Relaxed structures: BaMn2As2

One point defect at a time was put into BaMn2As2: Mn vacancy; As vacancy; Ba vacancy. The perfect cell has 25 atoms. Its lattice was held, and the atoms relaxed.

BaMn2As2 (I4/mmm), spin-polarized, relaxed in PBEsol:
{"group": "I4/mmm", "cell": {"a": 4.004, "c": 13.019}, "sites": [["As", "4e", 0, 0, 0.3579], ["Ba", "2a", 0, 0, 0], ["Mn", "4d", 0, 0.5, 0.25]]}

A neutral Mn vacancy in BaMn2As2 (I4/mmm), 25-atom cell, spin-polarized, relaxed in PBEsol:
{"group": "I-4", "cell": {"a": 8.954, "c": 13.019}, "sites": [["As", "4e", 0, 0, 0.3588], ["As", "8g", 0.0988, 0.304, 0.8498], ["As", "8g", 0.0988, 0.301, 0.1416], ["Ba", "2a", 0, 0, 0], ["Ba", "8g", 0.1001, 0.3019, 0.5027], ["Mn", "2c", 0, 0.5, 0.25], ["Mn", "8g", 0.1014, 0.8044, 0.7504], ["Mn", "8g", 0.1014, 0.8007, 0.2501]]}

A neutral As vacancy in BaMn2As2 (I4/mmm), 25-atom cell, spin-polarized, relaxed in PBEsol:
24
Lattice="-4.0042 -8.0084 0 8.0084 -4.0042 0 -2.0021 6.0063 6.5095" pbc="T T T"
Ba 0 -4.004 0.008
As 1.991 -6.059 1.882
As -2.056 -5.995 1.883
As 2.056 -2.014 1.883
As -1.991 -1.949 1.882
Mn 2.002 -8.177 3.175
Mn 4.176 -2.003 3.175
Mn -2.002 0.169 3.175
Mn -0.172 2.003 3.175
Mn -0.025 -5.997 3.28
Mn 4.004 -6.006 3.276
Mn -1.992 -3.98 3.28
Mn 1.992 -4.029 3.28
Mn 0.025 -2.012 3.28
Mn 2.002 0 3.276
As -4.008 -4.005 4.657
As 0 -4.004 4.744
As 4.008 -4.003 4.657
As -0.001 0.004 4.657
As 4.006 -0.004 4.657
Ba -2.025 -1.971 6.501
Ba 2.033 -1.979 6.5
Ba 1.971 1.979 6.5
Ba -1.979 5.975 6.501

A neutral Ba vacancy in BaMn2As2 (I4/mmm), 25-atom cell, spin-polarized, relaxed in PBEsol:
{"group": "I4/m", "cell": {"a": 8.954, "c": 13.019}, "sites": [["As", "4e", 0, 0, 0.358], ["As", "16i", 0.1002, 0.3018, 0.1434], ["Ba", "8h", 0.1181, 0.3066, 0.5], ["Mn", "4d", 0, 0.5, 0.25], ["Mn", "16i", 0.0993, 0.8004, 0.2493]]}
